Crystal record: Gd3MnAlS7 (P63)

The starting structure is Materials Project mp-1191013.

VASP relaxed the atoms and the lattice in PBE+U, with PBE PAW potentials (Al, S, Mn_pv, Gd), a 520 eV cutoff, Gaussian smearing of 0.05 eV, U = 6 eV on Gd f and 3×3×4 k-points along the computed cell's own vectors. The spins are collinear and spin–orbit coupling is left out, so no moment has an orbital part. An atom's moment is the part within a sphere round it, so the atoms' moments needn't add up to the cell's. In a test, such moments on V to Ni lay typically 0.2 to 0.4 μB from measured ordered moments. In a test, a search of spin orders like the one below ended with antiparallel spins for three in four known antiferromagnets, and with parallel ones for seven in eight ferromagnets.

Computing times, on virtual CPUs of a shared server
Method | k-points | Work | Runs | Total CPU time
PBE+U (VASP) | 3×3×4 | 1 cell of 24 atoms, relaxed | 9 | 34 h
A total includes any relaxation, mostly from another method's geometry, and further runs for band edges, spin states, other properties or references, whose cells and meshes can differ.

The PBE+U formation energy is against the pure elements, each relaxed by the same method. It includes the fitted corrections of Wang et al. (2021) that the Materials Project uses: −0.503 eV for each S. In a test on known compounds, such values lay typically 0.05 eV per atom from measured enthalpies, and over 0.18 in one case of ten. It doesn't show whether the crystal is stable against other compounds.

The crystal is hexagonal (P63). Its 24-atom cell in extended XYZ format, in Å:
24
Lattice="9.7909 0 0 -4.8954 8.4792 0 0 0 6.1639" pbc="T T T"
Al 0 5.653 0.956
Al 4.895 2.826 4.038
S -0.191 2.028 1.934
S -3.044 7.631 1.934
S 3.235 7.3 1.934
S 5.086 6.451 5.016
S 7.939 0.849 5.016
S 1.661 1.179 5.016
S 1.629 4.407 0.013
S -1.894 4.865 0.013
S 0.264 7.687 0.013
S 3.266 4.072 3.095
S 6.789 3.614 3.095
S 4.631 0.793 3.095
S 0 5.653 3.199
S 4.895 2.826 0.117
Mn 0 0 3.358
Mn 0 0 0.276
Gd -0.377 3.206 4.518
Gd -1.93 7.203 4.518
Gd 2.308 6.549 4.518
Gd 5.273 5.273 1.436
Gd 6.826 1.276 1.436
Gd 2.588 1.93 1.436

Spin moments in μB, in the same order of atoms:
PBE+U: 0.00 0.00 0.00 0.00 0.00 0.00 0.00 0.00 0.02 0.02 0.02 −0.02 −0.02 −0.02 0.03 −0.03 4.06 −4.06 −6.87 −6.87 −6.87 6.87 6.87 6.87

Property | Method and value
Net spin moment of the 24-atom cell | PBE+U gives 0.00 μB
Formation energy | PBE+U gives −1.907 eV/atom
Volume | PBE+U gives 21.32 Å³ per atom

In PBE+U the state given has antiparallel spins that cancel, and a gap at the computed k-points. Its spins started with sizes of 5 μB on Mn and 7 μB on Gd. The crystal was first relaxed from a start with parallel spins, and two other patterns of signs were then tried at that geometry. The lower lay 35 meV per atom of Gd or Mn below the first state, so it was relaxed in its turn and is the one given. The first had parallel spins, with a net moment of 52.00 μB for this cell. An order that wasn't tried may lie lower. The relaxation kept the symmetry of the atoms and their starting spins. Any distortions of under 0.02 Å were then averaged out.